Crystal record: In6Cr2SnO8 (Immm)

The starting structure is that of In6Ga2PtO8 (Fm-3m), with Ga replaced by Cr, and Pt replaced by Sn.

VASP relaxed the atoms and the lattice in PBE+U, with PBE PAW potentials (O, Cr_pv, In_d, Sn_d), a 520 eV cutoff, Gaussian smearing of 0.05 eV, U = 3.7 eV on Cr d and 4×4×4 k-points along the computed cell's own vectors. r2SCAN was run once at that geometry, with no U, from the same starting spins. Its potential for Cr has the 3p shell in the core. The spins are collinear and spin–orbit coupling is left out, so no moment has an orbital part. An atom's moment is the part within a sphere round it, so the atoms' moments needn't add up to the cell's. In a test, such moments on V to Ni lay typically 0.2 to 0.4 μB from measured ordered moments. In a test, a search of spin orders like the one below ended with antiparallel spins for three in four known antiferromagnets, and with parallel ones for seven in eight ferromagnets.

Computing times, on virtual CPUs of a shared Intel Xeon server
Method | k-points | Work | Runs | Total CPU time
PBE+U (VASP) | 4×4×4 | 1 cell of 17 atoms, relaxed | 19 | 24 h
r2SCAN (VASP) | 4×4×4 | 1 cell of 17 atoms, fixed geometry | 1 | 90 min
A total includes any relaxation, mostly from another method's geometry, and further runs for band edges, spin states, other properties or references, whose cells and meshes can differ.

In a metal, r2SCAN tends to overstate moments. The PBE+U formation energy is against the pure elements, each relaxed by the same method but with no U on Cr. It includes the fitted corrections of Wang et al. (2021) that the Materials Project uses: −0.687 eV for each O and −1.999 eV for each Cr. In a test on known compounds, such values lay typically 0.05 eV per atom from measured enthalpies, and over 0.18 in one case of ten. It doesn't show whether the crystal is stable against other compounds.

Property | Method and value
Net spin moment of the 17-atom cell | PBE+U gives 7.95 μB, r2SCAN gives 7.94 μB
Formation energy | PBE+U gives −1.438 eV/atom
Volume | PBE+U gives 17.54 Å³ per atom

In PBE+U the state given has parallel spins, and no gap or one of under 0.1 eV. Its spins started with sizes of 4 μB on Cr. The crystal was first relaxed from a start with parallel spins, and one other pattern of signs was then tried at that geometry. The first state was taken further. The other had antiparallel spins that cancel, and lay 117 meV per atom of Cr above it. An order that wasn't tried may lie lower. While the symmetry was kept, the lowest of these states had partly filled d levels and no gap. So it was relaxed again with no symmetry, which lets the d orbitals fill otherwise. That lowered it by 69 meV per atom, and gave the structure and values here. The orders weren't compared again. Any distortions of under 0.02 Å were then averaged out. The crystal started in the space group Fm-3m and ended in Immm. That change may belong to this one state at 0 K, and need not be seen in a sample.

The crystal is orthorhombic (Immm). Its 17-atom cell in JSON:
{"lattice_angstrom": [[0.0085, 5.5619, 5.1774], [5.1859, 0.0, 5.1859], [5.1774, 5.5619, 0.0085]], "species": ["O", "O", "O", "O", "O", "O", "O", "O", "Cr", "Cr", "In", "In", "In", "In", "In", "In", "Sn"], "fractional": [[0.3695, 0.9093, 0.3717], [0.6422, 0.6285, 0.0991], [0.6263, 0.6525, 0.6285], [0.0969, 0.6285, 0.6444], [0.3695, 0.3478, 0.3717], [0.8989, 0.3718, 0.3559], [0.3537, 0.3718, 0.9011], [0.6263, 0.0909, 0.6285], [0.2553, 0.2427, 0.2575], [0.7405, 0.7575, 0.7427], [0.7247, 0.726, 0.2733], [0.7256, 0.2724, 0.7278], [0.2702, 0.7279, 0.2724], [0.7247, 0.2743, 0.2733], [0.2711, 0.726, 0.7269], [0.2711, 0.2743, 0.7269], [0.9979, 0.0001, 0.0001]]}

Spin moments in μB, in the same order of atoms:
PBE+U: −0.01 0.00 −0.01 0.00 −0.01 0.00 0.00 −0.01 3.71 3.71 0.02 0.00 0.00 0.02 0.02 0.02 0.01
r2SCAN: −0.01 0.01 −0.01 0.01 −0.01 0.01 0.01 −0.01 3.65 3.65 0.03 0.00 0.00 0.03 0.03 0.03 0.01